Crystal record: YFe2Al10 (Cmcm)

The starting structure is Materials Project mp-16744.

VASP relaxed the atoms and the lattice in PBE, with PBE PAW potentials (Al, Fe_pv, Y_sv), a 520 eV cutoff, Gaussian smearing of 0.1 eV and 4×4×3 k-points along the computed cell's own vectors. The spins are collinear and spin–orbit coupling is left out, so no moment has an orbital part. An atom's moment is the part within a sphere round it, so the atoms' moments needn't add up to the cell's.

Computing times, on virtual CPUs of a shared Intel Xeon server
Method | k-points | Work | Runs | Total CPU time
PBE (VASP) | 4×4×3 | 1 cell of 26 atoms, relaxed | 4 | 98 min
A total includes any relaxation, mostly from another method's geometry, and further runs for band edges, spin states, other properties or references, whose cells and meshes can differ.

The PBE formation energy is against the pure elements, each relaxed by the same method, and has no fitted corrections. In a test on known compounds, such values lay typically 0.05 eV per atom from measured enthalpies, and over 0.18 in one case of ten. It doesn't show whether the crystal is stable against other compounds.

The crystal is orthorhombic (Cmcm). Its 26-atom cell in extended XYZ format, in Å:
26
Lattice="4.4669 -5.0639 0 4.4669 5.0639 0 0 0 8.9777" pbc="T T T"
Al 6.486 1.416 2.244
Al 2.448 -1.416 6.733
Al 6.486 -1.416 6.733
Al 2.448 1.416 2.244
Al 3.117 -1.308 2.244
Al 5.817 1.308 6.733
Al 3.117 1.308 6.733
Al 5.817 -1.308 2.244
Al 4.467 3.463 8.107
Al 4.467 -3.463 3.618
Al 4.467 -3.463 0.871
Al 4.467 3.463 5.36
Al 4.467 1.268 4.05
Al 4.467 -1.268 8.539
Al 4.467 -1.268 4.928
Al 4.467 1.268 0.439
Al 2.031 0 4.489
Al 6.903 0 0
Al 6.903 0 4.489
Al 2.031 0 0
Fe 2.233 -2.532 4.489
Fe 2.233 -2.532 0
Fe 2.233 2.532 4.489
Fe 2.233 2.532 0
Y 4.467 3.789 2.244
Y 4.467 -3.789 6.733

Spin moments in μB, in the same order of atoms:
PBE: 0.00 0.00 0.00 0.00 0.00 0.00 0.00 0.00 0.00 0.00 0.00 0.00 0.00 0.00 0.00 0.00 0.00 0.00 0.00 0.00 0.00 0.00 0.00 0.00 0.00 0.00

Property | Method and value
Net spin moment of the 26-atom cell | PBE gives 0.00 μB
Formation energy | PBE gives −0.357 eV/atom
Volume | PBE gives 15.62 Å³ per atom

In PBE the state given has no atom with a moment of 0.1 μB or more, and no gap or one of under 0.1 eV. Its spins started with sizes of 3 μB on Fe. The crystal was first relaxed from a start with parallel spins, and two other patterns of signs were then tried at that geometry. Both ended with much the same moments as the first. An order that wasn't tried may lie lower. The relaxation kept the symmetry of the atoms and their starting spins. Any distortions of under 0.02 Å were then averaged out.